Relaxed structures: TlAsF4

In TlAsF4, a fraction x of the As atoms was replaced by P. Every composition used one cell of 12 atoms with 2 of these sites, and the atoms and the lattice relaxed.

TlAsF4 (C2), relaxed in PBEsol (our DFT code) (doubtful: two programs disagree under PBEsol):
{"group": "C2", "cell": {"a": 7.832, "b": 4.772, "c": 6.405, "beta": 108.88}, "sites": [["As", "2b", 0, 0.5123, 0.5], ["F", "4c", 0.1194, 0.552, 0.817], ["F", "4c", 0.1528, 0.7693, 0.4663], ["Tl", "2a", 0, 0.0016, 0]]}

TlAsF4 (C2), relaxed in LDA (CP2K):
{"group": "C2", "cell": {"a": 7.49, "b": 4.54, "c": 6.29, "beta": 107.43}, "sites": [["As", "2b", 0, 0.4992, 0.5], ["F", "4c", 0.1181, 0.5417, 0.82], ["F", "4c", 0.1576, 0.7783, 0.4654], ["Tl", "2a", 0, 0.0172, 0]]}

Tl2AsPF8 (C2), relaxed in PBEsol (our DFT code) (doubtful: two programs disagree under PBEsol):
{"group": "C2", "cell": {"a": 12.133, "b": 4.742, "c": 8.106, "beta": 106.6}, "sites": [["As", "2b", 0, 0.2569, 0.5], ["F", "4c", 0.0106, 0, 0.1537], ["F", "4c", 0.0137, 0.5106, 0.664], ["F", "4c", 0.1545, 0.8081, 0.0436], ["F", "4c", 0.1655, 0.2972, 0.5432], ["P", "2a", 0, 0.7734, 0], ["Tl", "4c", 0.2467, 0.2754, 0.2489]]}

Tl2AsPF8 (C2), relaxed in LDA (CP2K):
{"group": "C2", "cell": {"a": 11.703, "b": 4.519, "c": 7.858, "beta": 103.34}, "sites": [["As", "2b", 0, 0.2451, 0.5], ["F", "4c", 0.0001, 0.5169, 0.3374], ["F", "4c", 0.002, 0.0071, 0.1543], ["F", "4c", 0.1576, 0.8016, 0.0491], ["F", "4c", 0.1698, 0.2891, 0.5575], ["P", "2a", 0, 0.7658, 0], ["Tl", "4c", 0.2462, 0.2863, 0.2479]]}
